Crystal record: FeWSn2 (P21)

The starting structure is that of TcSi (P2_13), with Si replaced by Sn and Tc replaced by equal parts of W and Fe in one ordered arrangement.

How was it computed?
Structure relaxed by PBE in the program VASP. Also run on that structure: SCAN (VASP). Relaxed separately: the machine-learned potential PET-OMat-S.

Computing times, on virtual CPUs of a shared server
Method | k-points | One run
PBE (VASP) | 7×7×7 | 2.9 min on 12 CPUs
SCAN (VASP) | 7×7×7 | 12 min on 6 CPUs
PET-OMat-S | n/a | under 1 s on 1 CPU
One run is the wall time to compute the 8-atom cell from scratch, at fixed geometry with those k-points, plus any analysis of its bands, orbitals and charges, which differs between methods.

The density of states is a broadened average over interpolated bands, and can be 20% or more from the value at the Fermi level itself. Bulk FeWSn2 was computed with parallel spins. At its relaxed geometry under PBE, one antiparallel start ends about 60 meV per magnetic atom higher, and no other order was tried. The k-mesh alone can make changes of about 3% in the density of states, so its trend here is hardly resolved.

Where are the atoms?
The crystal is monoclinic, P21 (No. 4), with a = 5.330 Å, b = 5.117 Å, c = 5.337 Å, β = 93.6°. Its sites are Fe 2a (0.330, 0.854, 0.369); Sn 2a (0.625, 0.166, 0.115), 2a (0.175, 0.338, 0.432); W 2a (0.095, 0.142, 0.914).

What does the calculation predict?
Property | Method and value
Formation energy (eV/atom) | PBE gives 0.388, PET-OMat-S gives 0.404
Spin moment per atom (μB) | PBE gives 0.52, SCAN gives 0.58
Volume per atom (Å³) | PBE gives 18.16, PET-OMat-S gives 18.17
Density of states at E_F (states/eV per atom) | PBE gives 0.76, SCAN gives 0.52

It has no band gap in PBE, and the states at the Fermi level are mainly Fe d and W d.

What is known of its stability?
At 0 K, PET-OMat-S finds it unstable against strain. In PBE it is unstable against its elements.